Relaxed structures: SnPtS2Se2

In SnPtS2Se2, one Se atom in 8 (next to 2 Pt and 1 Sn) was replaced by P, As or Sb. All runs used one cell of 24 atoms, in which the atoms and the lattice relaxed.

SnPtS2Se2 (Pm), relaxed in PBE+D3(BJ) (VASP):
{"group": "Pm", "cell": {"a": 5.377, "b": 3.72, "c": 6.402, "beta": 90.57}, "sites": [["Pt", "1a", 0.0055, 0, 0.0002], ["S", "1a", 0.2667, 0, 0.3119], ["S", "1b", 0.2407, 0.5, 0.8565], ["Se", "1a", 0.7249, 0, 0.6838], ["Se", "1b", 0.747, 0.5, 0.1462], ["Sn", "1b", 0.0152, 0.5, 0.5013]]}

P substituting for Se (next to 2 Pt and 1 Sn) in SnPtS2Se2 (Pm), 1 in 8, relaxed in PBE+D3(BJ) (VASP):
24
Lattice="-5.1186 0 -6.4009 5.175 0 -6.4535 5.1468 -7.4857 -0.0263" pbc="T T T"
Se 3.867 -5.614 -11.928
S 6.646 -7.472 -10.892
S 1.445 -3.747 -10.871
Sn 5.279 -5.614 -9.663
Sn 0.142 -1.878 -9.625
Se 3.72 -7.474 -8.481
Se 3.72 -3.755 -8.481
S 1.313 -5.614 -7.372
S 6.426 -5.614 -7.354
S 1.331 -1.906 -7.366
Pt 5.167 -7.455 -6.436
Pt 5.167 -3.774 -6.436
Pt 0.074 -3.742 -6.418
Pt -5.072 -0.001 -6.391
P 3.919 -5.614 -5.57
Se -1.321 -1.87 -5.468
Se 3.826 -1.873 -5.495
S 6.563 -7.481 -4.47
S 1.471 -3.756 -4.438
Sn 5.127 -5.614 -3.275
Sn 0.114 -1.865 -3.197
Se 3.679 -3.719 -2.015
Se -1.468 -0.024 -1.989
S 1.303 -1.837 -0.939

As substituting for Se (next to 2 Pt and 1 Sn) in SnPtS2Se2 (Pm), 1 in 8, relaxed in PBE+D3(BJ) (VASP):
24
Lattice="-5.115 0 -6.421 5.1704 0 -6.4718 5.1427 -7.5127 -0.0254" pbc="T T T"
Se 3.874 -5.635 -11.959
S 6.652 -7.497 -10.918
S 1.43 -3.771 -10.92
Sn 5.278 -5.635 -9.684
Sn 0.149 -1.904 -9.653
Se 3.728 -3.752 -8.519
Se -1.415 -0.005 -8.494
S 1.322 -5.635 -7.389
S 6.391 -5.635 -7.361
S 1.349 -1.93 -7.395
Pt 5.163 -3.756 -6.473
Pt 0.088 -7.51 -6.43
Pt 0.088 -3.759 -6.43
Pt 0.02 -0.001 -6.447
As 3.764 -5.635 -5.573
Se -1.307 -1.893 -5.487
Se 3.836 -1.864 -5.513
S 6.545 -7.498 -4.5
S 1.481 -3.772 -4.447
Sn 5.129 -5.635 -3.264
Sn 0.122 -1.852 -3.207
Se 3.684 -3.733 -2.003
Se -1.459 -0.024 -1.978
S 1.322 -1.826 -0.948

Sb substituting for Se (next to 2 Pt and 1 Sn) in SnPtS2Se2 (Pm), 1 in 8, relaxed in PBE+D3(BJ) (VASP):
24
Lattice="-5.1527 0 -6.4534 5.2027 0 -6.5002 5.1777 -7.5507 -0.0234" pbc="T T T"
Se 3.919 -5.663 -12.001
S 6.702 -7.538 -10.962
S 1.409 -3.798 -11
Sn 5.313 -5.663 -9.716
Sn 0.147 -1.951 -9.693
Se 3.773 -3.752 -8.587
Se -1.404 -0.024 -8.564
S 1.341 -5.663 -7.406
S 6.393 -5.663 -7.38
S 1.376 -1.973 -7.446
Pt 5.189 -3.74 -6.526
Pt 0.011 -0.035 -6.503
Pt 0.102 -7.546 -6.448
Pt 0.102 -3.78 -6.448
Sb 3.599 -5.663 -5.583
Se -1.297 -1.925 -5.519
Se 3.881 -1.851 -5.543
S 6.561 -7.528 -4.547
S 1.499 -3.788 -4.462
Sn 5.196 -5.663 -3.236
Sn 0.122 -1.824 -3.216
Se 3.725 -3.758 -1.985
Se -1.453 -0.018 -1.961
S 1.351 -1.802 -0.969
